Monoclinic Hf4SSe7 from first principles

The starting structure is that of HfSe2 (P-3m1), with 1/8 of the Se replaced by S in one ordered arrangement.

GPAW relaxed the cell in PBE+D3(BJ), with GPAW's PBE PAW data sets, plane waves to 400 eV, Gaussian smearing of 0.02 eV, D3(BJ) dispersion. That geometry also served for the hybrid PBE0@PBE (GPAW). A copy was also relaxed with the machine-learned potential MACE-MPA-0+D3(BJ).

Computing times, on virtual CPUs of a shared server
Method | k-points | One run
PBE+D3(BJ) (GPAW) | 7×4×2 | 5.4 min on 2 CPUs
LAK (VASP) | 7×4×2 | not given
PBE0@PBE (GPAW) | 4×2×1 | 2.2 min on 2 CPUs
MACE-MPA-0+D3(BJ) | n/a | under 1 s on 1 CPU
One run is the wall time to compute the 12-atom cell from scratch, at fixed geometry with those k-points, plus any analysis of its bands, orbitals and charges, which differs between methods.

The formation energy's elemental references include the S8 molecule.

data_Hf4SSe7
_symmetry_space_group_name_H-M 'Cm'
_symmetry_Int_Tables_number 8
_cell_length_a 24.978
_cell_length_b 3.706
_cell_length_c 6.404
_cell_angle_alpha 90
_cell_angle_beta 104.79
_cell_angle_gamma 90
loop_
_atom_site_label
_atom_site_fract_x
_atom_site_fract_y
_atom_site_fract_z
S1 0.81 0 0.1429
Se1 0.3174 0 0.6504
Se2 0.4335 0 0.1014
Se3 0.9339 0 0.5999
Se4 0.5656 0 0.8997
Se5 0.6858 0 0.3528
Se6 0.0658 0 0.3986
Se7 0.185 0 0.851
Hf1 0.9994 0 0.9998
Hf2 0 0.5 0.5002
Hf3 0.2523 0 0.2494
Hf4 0.7515 0 0.7539

Method | Band gap (eV) | Formation energy (eV/atom) | Volume per atom (Å³) | Bulk modulus (GPa)
PBE+D3(BJ) | 0.29 | −1.381 | 23.88 | n/a
PBE0@PBE | 1.70 | n/a | n/a | n/a
MACE-MPA-0+D3(BJ) | n/a | −1.420 | 23.58 | 34

At 0 K, MACE-MPA-0+D3(BJ) finds no imaginary vibration in a supercell of 48 atoms.